Tetragonal SrCa2Ga2 from first principles

The starting structure is a calculated one from the Alexandria database (agm002965218).

We optimised the atoms and lattice with plane-wave PBEsol in our DFT code, keeping the symmetry. We then ran the hybrid HSE06 (our DFT code) and r2SCAN (VASP) on the result. For comparison we relaxed it with the machine-learned potential MACE-MPA-0.

Computing times, on virtual CPUs of a shared AMD EPYC server
Method | k-points | One run
PBEsol (our DFT code) | 4×4×7 | 42 s on 1 CPU
r2SCAN (VASP) | 4×4×7 | not given
v2-sregTM (VASP) | 4×4×7 | not given
HSE06 (our DFT code) | 4×4×7 | 94 s on 6 CPUs
MACE-MPA-0 | n/a | under 1 s on 1 CPU
One run is the wall time to compute the 10-atom cell from scratch, at fixed geometry with those k-points, plus any analysis of its bands, orbitals and charges, which differs between methods.

PBEsol: This metal's shear constants change too much with the k-mesh or smearing to give. HSE06 tends to make a metal's bands too wide and its moments too large, so a GGA is often nearer to measurement. The density of states is a broadened average over interpolated bands, and can be 20% or more from the value at the Fermi level itself.

Property | Method and value
Formation energy (eV/atom) | PBEsol gives −0.338, MACE-MPA-0 gives −0.344
Volume per atom (Å³) | PBEsol gives 29.05, MACE-MPA-0 gives 30.04
Bulk modulus (GPa) | PBEsol gives 30, MACE-MPA-0 gives 29
Density of states at E_F (states/eV per atom) | PBEsol gives 0.65, HSE06 gives 0.41, r2SCAN gives 0.55
Highest phonon at Γ (cm⁻¹) | PBEsol gives 170, MACE-MPA-0 gives 167

It has no band gap in PBEsol. It has none in HSE06 either. With 5×5×9 k-points in place of 4×4×7, PBEsol gives a density of states at E_F of 0.77 states/eV per atom.

At 0 K, PBEsol finds no imaginary vibration at the zone centre, though MACE-MPA-0 finds it unstable, with imaginary vibration in a supercell of 20 atoms (down to 37i cm⁻¹).

The crystal is tetragonal (P4/mbm). Its primitive cell in fractional coordinates:
a, b, c = 8.172, 8.172, 4.35 Å; α, β, γ = 90°, 90°, 90°
Ca 0.1701 0.6701 0.5
Ca 0.8299 0.3299 0.5
Ca 0.3299 0.1701 0.5
Ca 0.6701 0.8299 0.5
Ga 0.3877 0.8877 0
Ga 0.6123 0.1123 0
Ga 0.1123 0.3877 0
Ga 0.8877 0.6123 0
Sr 0 0 0
Sr 0.5 0.5 0